Relaxed structures: Zn4STe3

In Zn4STe3, one Te atom in 12 (site 2 of 3) was replaced by Sb or Bi. All runs used one cell of 32 atoms, in which the atoms and the lattice relaxed.

Sb substituting for Te (site 2 of 3) in Zn4STe3 (P3m1), 1 in 12, relaxed in r2SCAN (VASP):
{"group": "P3m1", "cell": {"a": 8.362, "c": 13.844}, "sites": [["S", "1c", "2/3", "1/3", 0.4388], ["S", "3d", 0.1683, 0.3367, 0.4365], ["Sb", "1a", 0, 0, 0.6732], ["Te", "1a", 0, 0, 0.1975], ["Te", "1c", "2/3", "1/3", 0.9342], ["Te", "3d", 0.0023, 0.5012, 0.675], ["Te", "3d", 0.1672, 0.3343, 0.9366], ["Te", "3d", 0.5006, 0.0011, 0.1967], ["Zn", "1a", 0, 0, 0.0076], ["Zn", "1a", 0, 0, 0.487], ["Zn", "1c", "2/3", "1/3", 0.2704], ["Zn", "1c", "2/3", "1/3", 0.7429], ["Zn", "3d", 0.0028, 0.5014, 0.4821], ["Zn", "3d", 0.1633, 0.3266, 0.7467], ["Zn", "3d", 0.1673, 0.3346, 0.2688], ["Zn", "3d", 0.5008, 0.0015, 0.007]]}

Sb substituting for Te (site 2 of 3) in Zn4STe3 (P3m1), 1 in 12, relaxed in PBEsol (VASP):
{"group": "P3m1", "cell": {"a": 8.301, "c": 13.757}, "sites": [["S", "1c", "2/3", "1/3", 0.4398], ["S", "3d", 0.1681, 0.3363, 0.4367], ["Sb", "1a", 0, 0, 0.673], ["Te", "1a", 0, 0, 0.1972], ["Te", "1c", "2/3", "1/3", 0.9337], ["Te", "3d", 0.0027, 0.5014, 0.6747], ["Te", "3d", 0.1673, 0.3346, 0.9366], ["Te", "3d", 0.5008, 0.0016, 0.1967], ["Zn", "1a", 0, 0, 0.0075], ["Zn", "1a", 0, 0, 0.4864], ["Zn", "1c", "2/3", "1/3", 0.2715], ["Zn", "1c", "2/3", "1/3", 0.7426], ["Zn", "3d", 0.0035, 0.5018, 0.4816], ["Zn", "3d", 0.1635, 0.327, 0.7469], ["Zn", "3d", 0.1674, 0.3347, 0.2687], ["Zn", "3d", 0.501, 0.002, 0.0074]]}

Bi substituting for Te (site 2 of 3) in Zn4STe3 (P3m1), 1 in 12, spin-polarized, relaxed in r2SCAN (VASP):
{"group": "P3m1", "cell": {"a": 8.376, "c": 13.884}, "sites": [["Bi", "1a", 0, 0, 0.672], ["S", "1c", "2/3", "1/3", 0.439], ["S", "3d", 0.1688, 0.3376, 0.4352], ["Te", "1a", 0, 0, 0.1971], ["Te", "1c", "2/3", "1/3", 0.9342], ["Te", "3d", 0.0016, 0.5008, 0.6746], ["Te", "3d", 0.1676, 0.3352, 0.9384], ["Te", "3d", 0.5009, 0.0019, 0.197], ["Zn", "1a", 0, 0, 0.0069], ["Zn", "1a", 0, 0, 0.4814], ["Zn", "1c", "2/3", "1/3", 0.2709], ["Zn", "1c", "2/3", "1/3", 0.7433], ["Zn", "3d", 0.003, 0.5015, 0.4815], ["Zn", "3d", 0.1673, 0.3346, 0.7497], ["Zn", "3d", 0.1674, 0.3348, 0.2675], ["Zn", "3d", 0.5014, 0.0028, 0.0079]]}

Bi substituting for Te (site 2 of 3) in Zn4STe3 (P3m1), 1 in 12, spin-polarized, relaxed in PBEsol (VASP):
{"group": "P3m1", "cell": {"a": 8.315, "c": 13.792}, "sites": [["Bi", "1a", 0, 0, 0.6718], ["S", "1c", "2/3", "1/3", 0.4401], ["S", "3d", 0.1687, 0.3374, 0.4355], ["Te", "1a", 0, 0, 0.1972], ["Te", "1c", "2/3", "1/3", 0.9339], ["Te", "3d", 0.0017, 0.5009, 0.6742], ["Te", "3d", 0.1677, 0.3353, 0.9383], ["Te", "3d", 0.5012, 0.0024, 0.197], ["Zn", "1a", 0, 0, 0.0073], ["Zn", "1a", 0, 0, 0.4808], ["Zn", "1c", "2/3", "1/3", 0.272], ["Zn", "1c", "2/3", "1/3", 0.7433], ["Zn", "3d", 0.0039, 0.502, 0.4809], ["Zn", "3d", 0.1675, 0.335, 0.7496], ["Zn", "3d", 0.1677, 0.3353, 0.2676], ["Zn", "3d", 0.5015, 0.0029, 0.008]]}
